Relaxed structures: Al3PAs2

One point defect at a time was put into Al3PAs2: Al vacancy (next to 4 As); P-on-Al antisite (next to 4 As). The perfect cell has 30 atoms. Its lattice was held, and the atoms relaxed.

A neutral P-on-Al antisite (next to 4 As) in Al3PAs2 (I-4m2), 30-atom cell, relaxed in r2SCAN (VASP):
{"group": "I-4", "cell": {"a": 8.87, "c": 16.806}, "sites": [["Al", "4e", 0, 0, 0.3297], ["Al", "8g", 0.099, 0.7, 0.4995], ["Al", "8g", 0.0999, 0.6992, 0.1709], ["Al", "8g", 0.1019, 0.6994, 0.8289], ["As", "4f", 0, 0.5, 0.0854], ["As", "8g", 0.1003, 0.1997, 0.5851], ["As", "8g", 0.1021, 0.2057, 0.9122], ["P", "2a", 0, 0, 0], ["P", "2d", 0, 0.5, 0.75], ["P", "8g", 0.0992, 0.1999, 0.25]]}

A neutral P-on-Al antisite (next to 4 As) in Al3PAs2 (I-4m2), 30-atom cell, relaxed in PBEsol (GPAW):
{"group": "I-4", "cell": {"a": 8.883, "c": 16.816}, "sites": [["Al", "4e", 0, 0, 0.3296], ["Al", "8g", 0.0997, 0.6995, 0.171], ["Al", "8g", 0.0998, 0.6999, 0.4995], ["Al", "8g", 0.1019, 0.6996, 0.8287], ["As", "4f", 0, 0.5, 0.0856], ["As", "8g", 0.0997, 0.2, 0.5851], ["As", "8g", 0.1012, 0.2039, 0.9127], ["P", "2a", 0, 0, 0], ["P", "2d", 0, 0.5, 0.75], ["P", "8g", 0.0994, 0.2, 0.2502]]}
